Relaxed structures: Zr2Sn2SSe7

The amount of Al in Zr2Sn2SSe7 was varied, by putting it in place of one Sn atom (next to 6 Se) in cells of 48 and 24 atoms. In each cell the atoms and the lattice relaxed.

Zr2Sn2SSe7 (P3m1), relaxed in r2SCAN+D3(BJ) (VASP):
{"group": "P3m1", "cell": {"a": 3.786, "c": 24.61}, "sites": [["S", "1a", 0, 0, 0.9365], ["Se", "1a", 0, 0, 0.1848], ["Se", "1a", 0, 0, 0.438], ["Se", "1a", 0, 0, 0.6887], ["Se", "1c", "2/3", "1/3", 0.0587], ["Se", "1c", "2/3", "1/3", 0.3138], ["Se", "1c", "2/3", "1/3", 0.5654], ["Se", "1c", "2/3", "1/3", 0.816], ["Sn", "1b", "1/3", "2/3", 0.2493], ["Sn", "1b", "1/3", "2/3", 0.9945], ["Zr", "1b", "1/3", "2/3", 0.5018], ["Zr", "1b", "1/3", "2/3", 0.7524]]}

Zr2Sn2SSe7 (P3m1), relaxed in rev-vdW-DF2 (VASP):
{"group": "P3m1", "cell": {"a": 3.793, "c": 24.382}, "sites": [["S", "1a", 0, 0, 0.9347], ["Se", "1a", 0, 0, 0.1824], ["Se", "1a", 0, 0, 0.4367], ["Se", "1a", 0, 0, 0.6877], ["Se", "1c", "2/3", "1/3", 0.0608], ["Se", "1c", "2/3", "1/3", 0.3155], ["Se", "1c", "2/3", "1/3", 0.5666], ["Se", "1c", "2/3", "1/3", 0.8175], ["Sn", "1b", "1/3", "2/3", 0.249], ["Sn", "1b", "1/3", "2/3", 0.9946], ["Zr", "1b", "1/3", "2/3", 0.5018], ["Zr", "1b", "1/3", "2/3", 0.7526]]}

Zr2Sn2SSe7 (P3m1), relaxed in optPBE-vdW (VASP):
{"group": "P3m1", "cell": {"a": 3.837, "c": 25.208}, "sites": [["S", "1a", 0, 0, 0.9366], ["Se", "1a", 0, 0, 0.1846], ["Se", "1a", 0, 0, 0.439], ["Se", "1a", 0, 0, 0.6898], ["Se", "1c", "2/3", "1/3", 0.0588], ["Se", "1c", "2/3", "1/3", 0.3136], ["Se", "1c", "2/3", "1/3", 0.5644], ["Se", "1c", "2/3", "1/3", 0.8152], ["Sn", "1b", "1/3", "2/3", 0.2492], ["Sn", "1b", "1/3", "2/3", 0.9946], ["Zr", "1b", "1/3", "2/3", 0.5018], ["Zr", "1b", "1/3", "2/3", 0.7525]]}

Al substituting for Sn (next to 6 Se) in Zr2Sn2SSe7 (P3m1), 12.5% Al, relaxed in r2SCAN+D3(BJ) (VASP):
{"group": "P3m1", "cell": {"a": 7.52, "c": 24.665}, "sites": [["Al", "1a", 0, 0, 0.2494], ["S", "1b", "1/3", "2/3", 0.937], ["S", "3d", 0.3334, 0.1667, 0.9368], ["Se", "1b", "1/3", "2/3", 0.1838], ["Se", "1b", "1/3", "2/3", 0.4372], ["Se", "1b", "1/3", "2/3", 0.688], ["Se", "1c", "2/3", "1/3", 0.0597], ["Se", "1c", "2/3", "1/3", 0.3149], ["Se", "1c", "2/3", "1/3", 0.5654], ["Se", "1c", "2/3", "1/3", 0.8161], ["Se", "3d", 0.1602, 0.3204, 0.3119], ["Se", "3d", 0.1665, 0.333, 0.0595], ["Se", "3d", 0.1667, 0.3333, 0.8161], ["Se", "3d", 0.1667, 0.3335, 0.5655], ["Se", "3d", 0.3203, 0.1601, 0.1869], ["Se", "3d", 0.333, 0.1665, 0.4373], ["Se", "3d", 0.3333, 0.1667, 0.688], ["Sn", "1a", 0, 0, 0.9951], ["Sn", "3d", 0.5, 0, 0.2493], ["Sn", "3d", 0.5001, 0.0003, 0.9954], ["Zr", "1a", 0, 0, 0.5014], ["Zr", "1a", 0, 0, 0.7522], ["Zr", "3d", 0, 0.5, 0.7522], ["Zr", "3d", 0.0002, 0.5001, 0.5011]]}

Al substituting for Sn (next to 6 Se) in Zr2Sn2SSe7 (P3m1), 12.5% Al, relaxed in rev-vdW-DF2 (VASP):
{"group": "P3m1", "cell": {"a": 7.533, "c": 24.439}, "sites": [["Al", "1a", 0, 0, 0.2491], ["S", "1b", "1/3", "2/3", 0.9353], ["S", "3d", 0.3334, 0.1667, 0.935], ["Se", "1b", "1/3", "2/3", 0.1815], ["Se", "1b", "1/3", "2/3", 0.4358], ["Se", "1b", "1/3", "2/3", 0.687], ["Se", "1c", "2/3", "1/3", 0.0618], ["Se", "1c", "2/3", "1/3", 0.3166], ["Se", "1c", "2/3", "1/3", 0.5665], ["Se", "1c", "2/3", "1/3", 0.8176], ["Se", "3d", 0.1593, 0.3185, 0.3134], ["Se", "3d", 0.1664, 0.3329, 0.0617], ["Se", "3d", 0.1667, 0.3333, 0.8176], ["Se", "3d", 0.1668, 0.3336, 0.5666], ["Se", "3d", 0.3186, 0.1593, 0.1848], ["Se", "3d", 0.3329, 0.1664, 0.436], ["Se", "3d", 0.3333, 0.1667, 0.687], ["Sn", "1a", 0, 0, 0.9951], ["Sn", "3d", 0.5, 0, 0.2491], ["Sn", "3d", 0.5002, 0.0004, 0.9955], ["Zr", "1a", 0, 0, 0.5014], ["Zr", "1a", 0, 0, 0.7524], ["Zr", "3d", 0, 0.5, 0.7524], ["Zr", "3d", 0.0002, 0.5001, 0.501]]}

Al substituting for Sn (next to 6 Se) in Zr2Sn2SSe7 (P3m1), 12.5% Al, relaxed in optPBE-vdW (VASP):
{"group": "P3m1", "cell": {"a": 7.62, "c": 25.278}, "sites": [["Al", "1a", 0, 0, 0.2493], ["S", "1b", "1/3", "2/3", 0.9369], ["S", "3d", 0.3334, 0.1667, 0.9368], ["Se", "1b", "1/3", "2/3", 0.1836], ["Se", "1b", "1/3", "2/3", 0.4383], ["Se", "1b", "1/3", "2/3", 0.689], ["Se", "1c", "2/3", "1/3", 0.0596], ["Se", "1c", "2/3", "1/3", 0.3148], ["Se", "1c", "2/3", "1/3", 0.5646], ["Se", "1c", "2/3", "1/3", 0.8152], ["Se", "3d", 0.1593, 0.3186, 0.3116], ["Se", "3d", 0.1665, 0.333, 0.0594], ["Se", "3d", "1/6", 0.3333, 0.8152], ["Se", "3d", 0.1667, 0.3335, 0.5647], ["Se", "3d", 0.3186, 0.1593, 0.1869], ["Se", "3d", 0.333, 0.1665, 0.4384], ["Se", "3d", 0.3333, 0.1667, 0.689], ["Sn", "1a", 0, 0, 0.995], ["Sn", "3d", 0.5, 0, 0.2492], ["Sn", "3d", 0.5001, 0.0003, 0.9952], ["Zr", "1a", 0, 0, 0.5016], ["Zr", "1a", 0, 0, 0.7522], ["Zr", "3d", 0, 0.5, 0.7522], ["Zr", "3d", 0.0002, 0.5001, 0.5013]]}
